Ca3MnGe2O8 (C2/c)

The starting structure is that of Ca3MgSi2O8 (C2/c), with Mg replaced by Mn, and Si replaced by Ge.

Method
VASP relaxed the atoms and the lattice in PBE+U, with PBE PAW potentials (O, Ca_pv, Mn_pv, Ge_d), a 520 eV cutoff, Gaussian smearing of 0.05 eV, U = 3.9 eV on Mn d and 5×5×2 k-points along the computed cell's own vectors. r2SCAN was run once at that geometry, with no U, from the same starting spins. The spins are collinear and spin–orbit coupling is left out, so no moment has an orbital part. An atom's moment is the part within a sphere round it, so the atoms' moments needn't add up to the cell's. In a test, such moments on V to Ni lay typically 0.2 to 0.4 μB from measured ordered moments. In a test, a search of spin orders like the one below ended with antiparallel spins for three in four known antiferromagnets, and with parallel ones for seven in eight ferromagnets.

Computing times, on virtual CPUs of a shared server
Method | k-points | Work | Runs | Total CPU time
PBE+U (VASP) | 5×5×2 | 1 cell of 28 atoms, relaxed | 3 | 2.3 h
r2SCAN (VASP) | 5×5×2 | 1 cell of 28 atoms, fixed geometry | 1 | 86 min
A total includes any relaxation, mostly from another method's geometry, and further runs for band edges, spin states, other properties or references, whose cells and meshes can differ.

The PBE+U formation energy is against the pure elements, each relaxed by the same method but with no U on Mn. It includes the fitted corrections of Wang et al. (2021) that the Materials Project uses: −0.687 eV for each O and −1.668 eV for each Mn. In a test on known compounds, such values lay typically 0.05 eV per atom from measured enthalpies, and over 0.18 in one case of ten. It doesn't show whether the crystal is stable against other compounds.

Structure
The crystal is monoclinic, C2/c (No. 15), with a = 9.868 Å, b = 5.504 Å, c = 13.898 Å, β = 92.1°. These and the sites are of the conventional cell, and the computed one has 28 atoms.

Element | Site | Position | Spin moment in PBE+U (μB) | Spin moment in r2SCAN (μB)
O | 8f | 0.4216, 0.3152, 0.1331 | 0.02 | 0.03
O | 8f | 0.2186, 0.0249, 0.5457 | 0.02 | 0.02
O | 8f | 0.0001, 0.3233, 0.4104 | 0.02 | 0.03
O | 8f | 0.1861, 0.3541, 0.2686 | 0.00 | 0.01
Ca | 8f | 0.2997, 0.0359, 0.3851 | 0.00 | 0.00
Ca | 4e | 0, 0.0913, 1/4 | 0.00 | 0.00
Mn | 4a | 0, 0, 0 | 4.62 | 4.55
Ge | 8f | 0.3618, 0.0104, 0.1255 | 0.02 | 0.02

Results
Property | Method and value
Net spin moment of the 28-atom cell | PBE+U gives 10.00 μB, r2SCAN gives 9.97 μB
Formation energy | PBE+U gives −2.722 eV/atom
Volume | PBE+U gives 13.47 Å³ per atom

In PBE+U the state given has parallel spins, and a gap at the computed k-points. Its spins started with sizes of 5 μB on Mn. The crystal was first relaxed from a start with parallel spins, and one other pattern of signs was then tried at that geometry. The first state is the one given. The other had antiparallel spins that cancel, and lay within 1 meV per atom of Mn of it, above or below. So small a difference leaves the true order open. The relaxation kept the symmetry of the atoms and their starting spins. Any distortions of under 0.02 Å were then averaged out.